Relaxed structures: Fe4IrAl5

Films of Fe4IrAl5 with (110) faces were cut to different thicknesses. Each has the bulk's composition, and bare surfaces. The in-plane lattice was held at the bulk's, and all atoms relaxed.

Fe4IrAl5 (P4/mmm), spin-polarized, relaxed in r2SCAN (doubtful):
{"group": "P4/mmm", "cell": {"a": 3.034, "c": 13.638}, "sites": [["Al", "1d", 0.5, 0.5, 0.5], ["Al", "2h", 0.5, 0.5, 0.1087], ["Al", "2h", 0.5, 0.5, 0.3035], ["Fe", "2g", 0, 0, 0.2136], ["Fe", "2g", 0, 0, 0.3978], ["Ir", "1a", 0, 0, 0]]}

The (110) surface of Fe4IrAl5 (P4/mmm), 4.1 Å film, spin-polarized, relaxed in PBEsol:
20
Lattice="14.3071 0 0 0 4.0765 0 0 0 15.0382" pbc="T T F"
Al 4.428 0 6.128
Al 7.154 0 6.067
Al 9.88 0 6.128
Al 1.416 0 6.308
Al 12.891 0 6.308
Ir 0 2.038 6.516
Fe 3.053 2.038 6.825
Fe 5.824 2.038 6.765
Fe 8.483 2.038 6.765
Fe 11.254 2.038 6.825
Fe 3.053 0 8.213
Fe 11.254 0 8.213
Fe 5.824 0 8.273
Fe 8.483 0 8.273
Ir 0 0 8.522
Al 1.416 2.038 8.73
Al 12.891 2.038 8.73
Al 4.428 2.038 8.911
Al 9.88 2.038 8.911
Al 7.154 2.038 8.971

The (110) surface of Fe4IrAl5 (P4/mmm), 4.1 Å film, spin-polarized, relaxed in r2SCAN (doubtful):
20
Lattice="13.9442 0 0 0 4.1903 0 0 0 15.0382" pbc="T T F"
Al 4.247 0 6.002
Al 6.972 0 6.036
Al 9.697 0 6.002
Al 1.333 0 6.226
Al 12.611 0 6.226
Ir 0 2.095 6.534
Fe 2.953 2.095 6.759
Fe 5.591 2.095 6.759
Fe 8.354 2.095 6.759
Fe 10.991 2.095 6.759
Fe 2.953 0 8.279
Fe 5.591 0 8.279
Fe 8.354 0 8.279
Fe 10.991 0 8.279
Ir 0 0 8.504
Al 1.333 2.095 8.812
Al 12.611 2.095 8.812
Al 4.247 2.095 9.037
Al 6.972 2.095 9.002
Al 9.697 2.095 9.037

The (110) surface of Fe4IrAl5 (P4/mmm), 6.1 Å film, spin-polarized, relaxed in PBEsol:
30
Lattice="14.3071 0 0 0 4.0765 0 0 0 17.0764" pbc="T T F"
Al 1.477 0 6.339
Al 12.83 0 6.339
Al 4.33 0 6.37
Al 7.154 0 6.426
Al 9.977 0 6.37
Ir 0 2.038 6.51
Fe 2.959 2.038 6.561
Fe 5.731 2.038 6.555
Fe 8.576 2.038 6.555
Fe 11.348 2.038 6.561
Ir 0 0 8.538
Fe 2.953 0 8.538
Fe 5.698 0 8.538
Fe 8.609 0 8.538
Fe 11.354 0 8.538
Al 1.494 2.038 8.538
Al 4.345 2.038 8.538
Al 7.154 2.038 8.538
Al 9.962 2.038 8.538
Al 12.813 2.038 8.538
Fe 2.959 2.038 10.516
Fe 5.731 2.038 10.522
Fe 8.576 2.038 10.522
Fe 11.348 2.038 10.516
Ir 0 2.038 10.567
Al 1.477 0 10.737
Al 4.33 0 10.707
Al 7.154 0 10.651
Al 9.977 0 10.707
Al 12.83 0 10.737

The (110) surface of Fe4IrAl5 (P4/mmm), 6.1 Å film, spin-polarized, relaxed in r2SCAN (doubtful):
30
Lattice="13.9442 0 0 0 4.1903 0 0 0 17.0764" pbc="T T F"
Al 4.202 0 6.117
Al 9.742 0 6.117
Al 1.355 0 6.203
Al 6.972 0 6.22
Al 12.589 0 6.203
Fe 2.864 2.095 6.394
Fe 11.08 2.095 6.394
Ir 0 2.095 6.467
Fe 5.542 2.095 6.498
Fe 8.402 2.095 6.498
Ir 0 0 8.538
Fe 2.854 0 8.538
Fe 5.503 0 8.538
Fe 8.441 0 8.538
Fe 11.091 0 8.538
Al 1.405 2.095 8.538
Al 4.137 2.095 8.538
Al 6.972 2.095 8.538
Al 9.807 2.095 8.538
Al 12.539 2.095 8.538
Ir 0 2.095 10.609
Fe 5.542 2.095 10.579
Fe 8.402 2.095 10.579
Fe 2.864 2.095 10.682
Fe 11.08 2.095 10.682
Al 1.355 0 10.873
Al 6.972 0 10.857
Al 12.589 0 10.873
Al 4.202 0 10.959
Al 9.742 0 10.959

The (110) surface of Fe4IrAl5 (P4/mmm), 8.2 Å film, spin-polarized, relaxed in PBEsol:
40
Lattice="14.3071 0 0 0 4.0765 0 0 0 19.1146" pbc="T T F"
Al 1.468 0 6.281
Al 4.329 0 6.272
Al 7.154 0 6.292
Al 9.978 0 6.272
Al 12.839 0 6.281
Ir 0 2.038 6.517
Fe 2.996 2.038 6.625
Fe 11.311 2.038 6.625
Fe 5.712 2.038 6.688
Fe 8.595 2.038 6.688
Fe 2.925 0 8.385
Fe 5.732 0 8.358
Fe 8.576 0 8.358
Fe 11.382 0 8.385
Ir 0 0 8.513
Al 1.517 2.038 8.579
Al 12.79 2.038 8.579
Al 4.313 2.038 8.694
Al 7.154 2.038 8.695
Al 9.994 2.038 8.694
Al 4.313 0 10.421
Al 7.154 0 10.42
Al 9.994 0 10.421
Al 1.517 0 10.536
Al 12.79 0 10.536
Ir 0 2.038 10.601
Fe 2.925 2.038 10.729
Fe 11.382 2.038 10.729
Fe 5.732 2.038 10.757
Fe 8.576 2.038 10.757
Fe 5.712 0 12.427
Fe 8.595 0 12.427
Fe 2.996 0 12.49
Fe 11.311 0 12.49
Ir 0 0 12.598
Al 1.468 2.038 12.834
Al 4.329 2.038 12.843
Al 7.154 2.038 12.822
Al 9.978 2.038 12.843
Al 12.839 2.038 12.834

The (110) surface of Fe4IrAl5 (P4/mmm), 8.2 Å film, spin-polarized, relaxed in r2SCAN (doubtful):
40
Lattice="13.9442 0 0 0 4.1903 0 0 0 19.1146" pbc="T T F"
Al 4.264 0 5.757
Al 6.972 0 5.752
Al 9.68 0 5.757
Al 1.325 0 6.079
Al 12.62 0 6.079
Ir 0 2.095 6.488
Fe 2.959 2.095 6.502
Fe 5.615 2.095 6.517
Fe 8.33 2.095 6.517
Fe 10.985 2.095 6.502
Fe 3.055 0 7.975
Fe 5.662 0 7.987
Fe 8.282 0 7.987
Fe 10.889 0 7.975
Ir 0 0 8.506
Al 1.48 2.095 8.576
Al 12.464 2.095 8.576
Al 4.266 2.095 8.745
Al 9.678 2.095 8.745
Al 6.972 2.095 8.752
Al 4.266 0 10.37
Al 6.972 0 10.363
Al 9.678 0 10.37
Al 1.48 0 10.539
Al 12.464 0 10.539
Ir 0 2.095 10.609
Fe 3.055 2.095 11.139
Fe 5.662 2.095 11.128
Fe 8.282 2.095 11.128
Fe 10.889 2.095 11.139
Ir 0 0 12.626
Fe 2.959 0 12.612
Fe 5.615 0 12.598
Fe 8.33 0 12.598
Fe 10.985 0 12.612
Al 1.325 2.095 13.036
Al 12.62 2.095 13.036
Al 4.264 2.095 13.357
Al 6.972 2.095 13.362
Al 9.68 2.095 13.357
